Relaxed structures: GeSi3C3Sn

Films of GeSi3C3Sn with (010) faces were cut to different thicknesses. Each has the bulk's composition, and bare surfaces. Indices refer to the conventional cell of the ordered crystal (Cm). The in-plane lattice was held at the bulk's, and all atoms relaxed.

The (010) surface of GeSi3C3Sn (Cm), 3.4 Å film, relaxed in PBEsol (GPAW):
8
Lattice="5.9017 0.003 0 -1.8583 5.4485 0 0 0 16.1286" pbc="T T F"
Si -0.837 4.689 6.718
C 4.669 2.926 7.221
C 0.006 0.098 8.064
Si 0.035 1.901 8.064
Ge 2.943 2.27 8.064
Sn 1.646 5.029 8.064
C 4.669 2.926 8.907
Si -0.837 4.689 9.411

The (010) surface of GeSi3C3Sn (Cm), 6.9 Å film, relaxed in PBEsol (GPAW):
16
Lattice="5.9017 0.003 0 -1.8583 5.4485 0 0 0 19.5682" pbc="T T F"
C 4.746 2.985 6.913
Si -0.687 4.722 7.039
Ge 2.845 2.328 7.055
Sn 1.892 4.768 7.956
Si -0.416 1.987 8.218
C 0.039 0.189 8.261
Si 2.945 2.049 9.725
C 2.788 0.052 9.792
C 4.81 2.778 9.776
Si -0.935 4.771 9.843
C 2.061 2.914 11.307
Si 1.605 4.713 11.35
Sn -0.13 2.042 11.612
Si 3.193 2 12.529
Ge -1.035 5.051 12.513
C 2.724 0.259 12.655

The (010) surface of GeSi3C3Sn (Cm), 10.3 Å film, relaxed in PBEsol (GPAW):
24
Lattice="5.9017 0.003 0 -1.8583 5.4485 0 0 0 23.0078" pbc="T T F"
C 4.537 2.85 6.885
Si -0.807 4.545 6.937
Ge 2.608 2.374 7.526
Si -0.192 2.015 8.04
Sn 1.843 4.931 7.979
C 0.039 0.161 8.087
Si -0.822 4.733 9.6
C -0.876 2.783 9.68
C 2.824 0.04 9.947
Si 3.153 2.043 9.926
Sn 0.186 2.296 11.504
C 2.312 2.838 11.504
Si 1.774 4.732 11.504
Ge 3.954 5.318 11.504
C 2.824 0.04 13.061
Si 3.153 2.043 13.082
C -0.876 2.783 13.328
Si -0.822 4.733 13.408
C 0.039 0.161 14.921
Si -0.192 2.015 14.968
Sn 1.843 4.931 15.029
Ge 2.608 2.374 15.482
C 4.537 2.85 16.122
Si -0.807 4.545 16.071
